Relaxed structures: Ca3WO6

The amount of Cl in Ca3WO6 was varied, by putting it in place of one O atom (site 3 of 3) in cells of 40 and 20 atoms. In each cell the atoms and the lattice relaxed.

Cl substituting for O (site 3 of 3) in Ca3WO6 (P21/c), 4.17% Cl, spin-polarized, relaxed in r2SCAN (VASP):
40
Lattice="5.719 5.918 0.0176 -5.6072 5.8115 0.0134 -5.592 -0.0315 8.0437" pbc="T T T"
W 0.025 2.866 0.048
Ca 2.971 5.912 0.12
O -3.942 7.704 0.399
O 1.698 7.792 0.365
O -4.662 4.523 0.505
O 1.062 4.565 0.599
O -0.441 8.612 1.849
O -0.643 2.591 1.871
Ca 0.001 6.313 1.893
Ca -2.71 9.011 1.877
Ca -2.869 3.282 1.956
Ca -5.435 6.167 1.99
O -2.121 5.566 2.175
O 3.524 5.601 2.301
O -3.708 7.435 3.423
O -3.597 1.656 3.529
O -4.247 4.761 3.544
O 1.008 5.078 3.563
Ca 0.147 3.099 3.928
W 2.625 5.779 3.984
W -2.746 5.862 3.999
Ca -5.649 2.984 4.05
O -1.175 6.944 4.367
O -2.129 9.945 4.453
O -1.758 4.269 4.582
Cl -6.474 6.676 4.653
O -9.086 6.075 5.799
O -3.279 6.123 5.856
Ca -0.107 5.591 5.982
Ca -2.75 2.658 6.064
O -4.95 3.148 6.205
Ca -2.594 8.398 6.173
O -4.898 9.088 6.224
Ca -5.317 5.372 6.608
O -0.824 7.13 7.526
O -1.5 3.949 7.643
O -7.164 3.896 7.67
O -6.435 7.132 7.699
Ca -8.377 5.778 7.978
W -5.471 8.816 8.029

Cl substituting for O (site 3 of 3) in Ca3WO6 (P21/c), 4.17% Cl, spin-polarized, relaxed in PBEsol (VASP):
40
Lattice="5.6686 5.8749 -0.0023 -5.5816 5.7922 -0.0025 -5.5572 -0.0442 8.0018" pbc="T T T"
W 0.013 2.847 0.04
Ca 2.949 5.878 0.098
O 1.694 7.745 0.321
O -3.963 7.658 0.431
O -4.632 4.523 0.494
O 1.001 4.523 0.554
O -0.655 2.563 1.824
O -0.441 8.558 1.836
Ca -0.019 6.285 1.868
Ca -2.673 8.97 1.87
Ca -2.9 3.265 1.953
Ca -5.388 6.098 2.003
O -2.126 5.521 2.137
O 3.501 5.555 2.244
O -3.703 7.396 3.393
O -3.592 1.663 3.504
O -4.257 4.727 3.54
O 0.972 5.042 3.51
Ca 0.148 3.078 3.882
W 2.605 5.741 3.94
Ca -5.617 2.955 4.04
W -2.729 5.822 3.966
O -1.164 6.897 4.342
O -2.123 9.872 4.389
O -1.75 4.219 4.537
Cl -6.459 6.661 4.596
O -9.053 6.047 5.769
O -3.255 6.077 5.835
Ca -0.104 5.516 5.917
Ca -2.715 2.638 6.009
Ca -2.638 8.352 6.091
O -4.897 9.022 6.137
O -4.91 3.143 6.203
Ca -5.286 5.379 6.522
O -0.802 7.087 7.452
O -7.099 3.875 7.586
O -1.529 3.904 7.601
O -6.427 7.066 7.63
Ca -8.338 5.741 7.918
W -5.46 8.752 7.961

Cl substituting for O (site 3 of 3) in Ca3WO6 (P21/c), 8.33% Cl, spin-polarized, relaxed in r2SCAN (VASP):
20
Lattice="5.7765 0.1461 0.0242 0.1508 5.925 0.0328 0.1028 0.0466 8.0663" pbc="T T T"
W 0.09 2.958 0.042
Ca 3.097 5.994 0.058
O 1.737 1.966 0.332
O 1.141 4.665 0.518
Ca 5.769 0.588 1.845
O 5.258 2.886 1.925
Ca 2.97 3.322 1.891
O 3.716 5.735 2.284
O 1.311 5.027 3.43
O 2.085 1.714 3.481
Ca 5.906 3.399 4.044
W 2.812 5.883 3.973
O 3.736 4.279 4.483
Cl 4.876 1.099 4.591
O 2.334 0.342 5.791
Ca 3.038 2.763 6.221
O 0.802 3.31 6.21
Ca 0.4 5.561 6.598
O 4.325 4.125 7.729
O 4.945 1.439 7.755

Cl substituting for O (site 3 of 3) in Ca3WO6 (P21/c), 8.33% Cl, spin-polarized, relaxed in PBEsol (VASP):
20
Lattice="5.7337 0.1271 0.0298 0.1313 5.8876 0.0199 0.1103 0.0285 8.0221" pbc="T T T"
W 0.077 2.935 0.032
Ca 3.058 5.948 0.048
O 1.72 1.946 0.344
O 1.099 4.626 0.496
Ca 5.732 0.556 1.849
O 5.214 2.841 1.913
Ca 2.944 3.3 1.898
O 3.679 5.672 2.241
O 1.278 4.987 3.394
O 2.072 1.712 3.471
W 2.792 5.843 3.947
Ca 5.853 3.358 4.014
O 3.708 4.225 4.454
Cl 4.843 1.071 4.571
O 2.323 0.325 5.79
Ca 2.998 2.725 6.163
O 0.78 3.264 6.172
Ca 0.389 5.507 6.534
O 4.931 1.392 7.713
O 4.282 4.061 7.674
